Relaxed structures: CaIr2B2

The outermost plane of Ca on both faces of a (010) film of CaIr2B2 was replaced by Mg, Sr or Gd. The film has 20 atoms in its cell. They relaxed, at the in-plane lattice that an earlier step gave it.

A (010) film of CaIr2B2, about 9 Å thick, relaxed in PBEsol:
20
Lattice="5.9119 0 0 -2.9559 5.3247 0 0 0 21.2132" pbc="T T F"
B 0 0 6.759
Ca 1.478 2.662 7.047
Ir 4.453 1.249 7.196
Ir -1.497 4.076 7.196
B 2.956 0 7.798
B -1.478 2.662 8.751
Ir 2.937 1.383 9.447
Ir 0.019 3.942 9.447
Ca 0 0 9.482
B 1.478 2.662 10.111
B 2.956 0 11.102
Ca -1.478 2.662 11.732
Ir 1.497 1.28 11.766
Ir 1.459 4.045 11.766
B 0 0 12.462
B 1.478 2.662 13.415
Ir -0.019 1.414 14.017
Ir 2.975 3.911 14.017
Ca 2.956 0 14.166
B -1.478 2.662 14.454

A (010) film of CaIr2B2, about 9 Å thick, relaxed in r2SCAN:
20
Lattice="5.9119 0 0 -2.9559 5.3247 0 0 0 21.2132" pbc="T T F"
B 0 0 6.72
Ca 1.478 2.662 6.992
Ir 4.448 1.236 7.166
Ir -1.492 4.088 7.166
B 2.956 0 7.796
B -1.478 2.662 8.714
Ir 2.939 1.39 9.44
Ir 0.017 3.934 9.44
Ca 0 0 9.467
B 1.478 2.662 10.111
B 2.956 0 11.102
Ca -1.478 2.662 11.746
Ir 1.495 1.272 11.773
Ir 1.461 4.053 11.773
B 0 0 12.5
B 1.478 2.662 13.417
Ir -0.014 1.426 14.048
Ir 2.97 3.899 14.048
Ca 2.956 0 14.221
B -1.478 2.662 14.493

A (010) film of CaIr2B2, about 9 Å thick, with Mg for the outermost Ca, relaxed in PBEsol:
20
Lattice="5.9119 0 0 -2.9559 5.3247 0 0 0 20.6948" pbc="T T F"
B 0 0 6.582
Ir 4.463 1.275 6.961
Ir -1.508 4.05 6.961
Mg 1.478 2.662 7.12
B 2.956 0 7.491
B -1.478 2.662 8.538
Ca 0 0 9.245
Ir 2.922 1.383 9.172
Ir 0.034 3.942 9.172
B 1.478 2.662 9.883
B 2.956 0 10.811
Ir 1.512 1.279 11.522
Ca -1.478 2.662 11.45
Ir 1.444 4.045 11.522
B 0 0 12.157
B 1.478 2.662 13.204
Mg 2.956 0 13.575
Ir -0.03 1.387 13.733
Ir 2.986 3.937 13.733
B -1.478 2.662 14.113

A (010) film of CaIr2B2, about 9 Å thick, with Mg for the outermost Ca, relaxed in r2SCAN:
20
Lattice="5.9119 0 0 -2.9559 5.3247 0 0 0 20.6948" pbc="T T F"
B 0 0 6.551
Ir 4.46 1.266 6.934
Ir -1.504 4.059 6.934
Mg 1.478 2.662 7.102
B 2.956 0 7.482
B -1.478 2.662 8.505
Ca 0 0 9.235
Ir 2.923 1.39 9.164
Ir 0.033 3.935 9.164
B 1.478 2.662 9.884
B 2.956 0 10.811
Ir 1.511 1.272 11.53
Ca -1.478 2.662 11.46
Ir 1.445 4.052 11.53
B 0 0 12.19
B 1.478 2.662 13.213
Mg 2.956 0 13.593
Ir -0.026 1.397 13.761
Ir 2.982 3.928 13.761
B -1.478 2.662 14.144

A (010) film of CaIr2B2, about 9 Å thick, with Sr for the outermost Ca, relaxed in PBEsol:
20
Lattice="5.9119 0 0 -2.9559 5.3247 0 0 0 20.6948" pbc="T T F"
B 0 0 6.468
Sr 1.478 2.662 6.534
Ir 4.453 1.236 6.938
Ir -1.497 4.089 6.938
B 2.956 0 7.551
B -1.478 2.662 8.492
Ca 0 0 9.213
Ir 2.939 1.386 9.191
Ir 0.017 3.938 9.191
B 1.478 2.662 9.855
B 2.956 0 10.84
Ir 1.495 1.276 11.504
Ca -1.478 2.662 11.481
Ir 1.461 4.049 11.504
B 0 0 12.203
B 1.478 2.662 13.144
Ir -0.019 1.427 13.757
Ir 2.975 3.898 13.757
Sr 2.956 0 14.161
B -1.478 2.662 14.227

A (010) film of CaIr2B2, about 9 Å thick, with Sr for the outermost Ca, relaxed in r2SCAN:
20
Lattice="5.9119 0 0 -2.9559 5.3247 0 0 0 20.6948" pbc="T T F"
B 0 0 6.429
Sr 1.478 2.662 6.456
Ir 4.448 1.223 6.908
Ir -1.492 4.101 6.908
B 2.956 0 7.547
B -1.478 2.662 8.458
Ca 0 0 9.199
Ir 2.94 1.395 9.183
Ir 0.016 3.93 9.183
B 1.478 2.662 9.858
B 2.956 0 10.837
Ir 1.494 1.268 11.511
Ca -1.478 2.662 11.496
Ir 1.462 4.057 11.511
B 0 0 12.237
B 1.478 2.662 13.148
Ir -0.014 1.439 13.786
Ir 2.97 3.886 13.786
Sr 2.956 0 14.239
B -1.478 2.662 14.266

A (010) film of CaIr2B2, about 9 Å thick, with Gd for the outermost Ca, spin-polarized, relaxed in PBEsol:
20
Lattice="5.9119 0 0 -2.9559 5.3247 0 0 0 20.6948" pbc="T T F"
B 0 0 6.446
Ir 4.456 1.244 6.919
Gd 1.478 2.662 6.948
Ir -1.5 4.081 6.919
B 2.956 0 7.513
B -1.478 2.662 8.452
Ca 0 0 9.223
Ir 2.925 1.377 9.18
Ir 0.031 3.947 9.18
B 1.478 2.662 9.837
B 2.956 0 10.858
Ir 1.509 1.285 11.515
Ca -1.478 2.662 11.472
Ir 1.447 4.04 11.515
B 0 0 12.242
B 1.478 2.662 13.182
Gd 2.956 0 13.747
Ir -0.022 1.418 13.775
Ir 2.978 3.907 13.775
B -1.478 2.662 14.249

A (010) film of CaIr2B2, about 9 Å thick, with Gd for the outermost Ca, spin-polarized, relaxed in r2SCAN:
20
Lattice="5.9119 0 0 -2.9559 5.3247 0 0 0 20.6948" pbc="T T F"
B 0 0 6.399
Ir 4.451 1.231 6.888
Gd 1.478 2.662 6.903
Ir -1.495 4.094 6.888
B 2.956 0 7.51
B -1.478 2.662 8.413
Ca 0 0 9.208
Ir 2.926 1.386 9.172
Ir 0.03 3.939 9.172
B 1.478 2.662 9.836
B 2.956 0 10.859
Ir 1.508 1.277 11.522
Ca -1.478 2.662 11.487
Ir 1.448 4.048 11.522
B 0 0 12.282
B 1.478 2.662 13.185
Gd 2.956 0 13.792
Ir -0.017 1.432 13.807
Ir 2.973 3.893 13.807
B -1.478 2.662 14.296
